Relaxed structures: Ga4Al4P5As3

In Ga4Al4P5As3, one P atom in 10 (site 2 of 5) was replaced by C, Si or Sn. All runs used one cell of 32 atoms, in which the atoms and the lattice relaxed.

C substituting for P (site 2 of 5) in Ga4Al4P5As3 (Cm), 1 in 10, relaxed in r2SCAN:
32
Lattice="-0.5907 3.8606 6.6732 0.5906 3.8676 -6.6772 -12.7897 -1.9318 -0.0071" pbc="T T T"
Ga -12.135 1.938 -6.399
Al -5.966 3.849 -4.957
C -11.697 1.934 -4.375
Ga -9.714 1.935 -4.215
Al -12.398 0.248 -3.473
P -1.989 1.96 -3.546
Al -12.402 3.622 -3.476
P -5.297 3.863 -2.712
Ga -2.928 3.865 -2.516
As -8.658 1.928 -1.97
Al -6.205 1.921 -1.742
P -11.946 -0.024 -1.074
P -11.942 3.888 -1.075
Ga -9.643 0.019 -0.841
Ga -9.632 3.849 -0.841
P -2.286 0.004 -0.182
P -2.335 3.859 -0.22
Ga -12.756 1.931 -0.015
As -5.652 1.931 0.618
As -5.594 5.795 0.62
Al -3.203 1.926 0.841
Al -3.167 5.802 0.843
As -8.999 -0.061 1.495
As -8.986 3.922 1.499
Al -6.537 3.881 1.735
P -12.291 1.931 2.307
Ga -9.98 1.934 2.465
P -2.589 1.904 3.123
P -5.812 3.864 3.971
Ga -3.403 3.863 4.179
As -9.21 1.934 4.774
Al -6.766 1.943 4.953

C substituting for P (site 2 of 5) in Ga4Al4P5As3 (Cm), 1 in 10, relaxed in PBEsol:
32
Lattice="-0.5898 3.8523 6.66 0.59 3.8595 -6.6641 -12.7685 -1.9281 -0.0065" pbc="T T T"
Ga -12.113 1.933 -6.386
Al -5.959 3.839 -4.942
C -11.68 1.93 -4.375
Ga -9.705 1.93 -4.208
Al -12.374 0.25 -3.466
P -1.982 1.956 -3.534
Al -12.378 3.611 -3.47
P -5.281 3.855 -2.703
Ga -2.92 3.857 -2.509
As -8.646 1.923 -1.976
Al -6.196 1.915 -1.744
P -11.932 -0.03 -1.074
P -11.927 3.884 -1.074
Ga -9.63 0.021 -0.838
Ga -9.617 3.838 -0.838
P -2.276 0.005 -0.182
P -2.326 3.85 -0.222
Ga -12.729 1.926 -0.016
As -5.645 1.927 0.616
As -5.582 5.782 0.618
Al -3.197 1.923 0.841
Al -3.156 5.789 0.843
As -8.989 -0.065 1.496
As -8.975 3.918 1.502
Al -6.529 3.874 1.739
P -12.284 1.926 2.306
Ga -9.974 1.929 2.458
P -2.582 1.899 3.12
P -5.786 3.856 3.966
Ga -3.389 3.854 4.172
As -9.198 1.93 4.763
Al -6.757 1.941 4.938

Si substituting for P (site 2 of 5) in Ga4Al4P5As3 (Cm), 1 in 10, relaxed in r2SCAN:
32
Lattice="-0.6013 3.9251 6.7835 0.6054 3.8996 -6.7684 -12.9387 -1.9629 -0.0008" pbc="T T T"
Al -5.965 3.908 -5.029
Si -11.774 1.951 -4.454
Ga -9.443 1.939 -4.239
P -2.12 1.933 -3.579
P -5.364 3.907 -2.736
Ga -2.98 3.908 -2.528
As -8.703 1.953 -1.906
Al -6.259 1.954 -1.715
P -12.056 -0.01 -1.058
P -12.057 3.91 -1.052
Ga -9.704 -0.004 -0.85
Ga -9.709 3.899 -0.842
P -2.38 -0.003 -0.243
P -2.361 3.914 -0.211
Ga 0.004 3.914 -0.009
Ga -0.014 7.812 0.012
As -5.629 1.957 0.64
As -5.66 5.867 0.644
Al -3.197 1.951 0.86
Al -3.217 5.871 0.863
As -9.013 0.006 1.491
As -9.018 3.905 1.493
Al -6.58 3.902 1.74
P -12.39 1.956 2.321
Ga -10.041 1.955 2.534
P -2.715 1.98 3.201
Al -0.354 1.984 3.424
Al -0.359 5.849 3.423
P -6.006 3.917 4.035
Ga -3.638 3.915 4.247
As -9.339 1.959 4.864
Al -6.881 1.957 5.049

Si substituting for P (site 2 of 5) in Ga4Al4P5As3 (Cm), 1 in 10, relaxed in PBEsol:
32
Lattice="-0.5993 3.9167 6.7656 0.6021 3.902 -6.7568 -12.9039 -1.9592 -0.001" pbc="T T T"
Al -5.95 3.911 -5.019
Si -11.76 1.95 -4.447
Ga -9.428 1.945 -4.234
P -2.116 1.933 -3.567
P -5.344 3.907 -2.732
Ga -2.967 3.907 -2.526
As -8.685 1.954 -1.906
Al -6.242 1.956 -1.716
P -12.026 -0.01 -1.056
P -12.028 3.91 -1.053
Ga -9.681 -0.001 -0.849
Ga -9.687 3.899 -0.845
P -2.37 -0.003 -0.247
P -2.352 3.911 -0.217
Ga -12.897 1.951 -0.016
Ga -0.01 7.812 0.003
As -5.608 1.955 0.636
As -5.642 5.862 0.637
Al -3.176 1.949 0.858
Al -3.198 5.867 0.859
As -8.993 0.005 1.49
As -8.999 3.904 1.489
Al -6.562 3.898 1.734
P -12.365 1.954 2.31
Ga -10.023 1.953 2.523
P -2.709 1.977 3.198
Al -0.348 1.982 3.409
Al -0.352 5.843 3.409
P -5.989 3.911 4.025
Ga -3.629 3.911 4.233
As -9.318 1.954 4.849
Al -6.863 1.951 5.033

Sn substituting for P (site 2 of 5) in Ga4Al4P5As3 (Cm), 1 in 10, spin-polarized, relaxed in r2SCAN:
32
Lattice="-0.604 3.9305 6.7988 0.603 3.9448 -6.8072 -13.0129 -1.9671 -0.0011" pbc="T T T"
Al -5.98 3.968 -5.072
Sn -11.81 1.97 -4.458
Ga -9.288 1.979 -4.254
P -2.185 1.935 -3.593
P -5.404 3.943 -2.76
Ga -3.014 3.941 -2.547
As -8.729 1.977 -1.889
Al -6.289 1.983 -1.712
P -12.121 0.007 -1.067
P -12.123 3.934 -1.07
Ga -9.735 0.004 -0.859
Ga -9.748 3.94 -0.866
P -2.43 -0.006 -0.268
P -2.38 3.941 -0.225
Ga -0.017 3.938 -0.025
As -5.623 1.97 0.636
As -5.7 5.904 0.625
Al -3.249 5.906 0.844
Al -3.202 1.967 0.855
As -9.023 0.034 1.48
As -9.042 3.903 1.468
Al -6.608 3.913 1.716
P -12.454 1.969 2.312
Ga -10.072 1.967 2.538
P -2.774 1.999 3.218
Al -0.433 2.11 3.482
Al -0.439 5.767 3.477
P -6.096 3.931 4.032
Ga -3.742 3.931 4.243
As -9.399 1.959 4.875
Al -6.933 1.954 5.062
Ga -0.675 3.935 6.664

Sn substituting for P (site 2 of 5) in Ga4Al4P5As3 (Cm), 1 in 10, spin-polarized, relaxed in PBEsol:
32
Lattice="-0.6038 3.9195 6.7846 0.6022 3.939 -6.796 -12.9903 -1.962 0.0006" pbc="T T T"
Al -5.967 3.965 -5.062
Sn -11.794 1.966 -4.451
Ga -9.273 1.978 -4.247
P -2.187 1.93 -3.581
P -5.389 3.936 -2.755
Ga -3.006 3.934 -2.542
As -8.717 1.976 -1.884
Al -6.278 1.982 -1.708
P -12.097 0.008 -1.063
P -12.1 3.926 -1.065
Ga -9.721 0.005 -0.857
Ga -9.737 3.934 -0.865
P -2.422 -0.008 -0.274
P -2.372 3.934 -0.228
Ga -0.016 3.93 -0.031
As -5.6 1.965 0.634
As -5.688 5.891 0.622
Al -3.237 5.894 0.843
Al -3.179 1.961 0.856
As -9.009 0.038 1.478
As -9.03 3.893 1.464
Al -6.597 3.902 1.71
P -12.435 1.964 2.302
Ga -10.065 1.963 2.533
P -2.773 1.995 3.218
Al -0.434 2.106 3.476
Al -0.442 5.751 3.47
P -6.093 3.922 4.024
Ga -3.746 3.922 4.234
As -9.386 1.953 4.864
Al -6.923 1.947 5.051
Ga -0.674 3.925 6.645
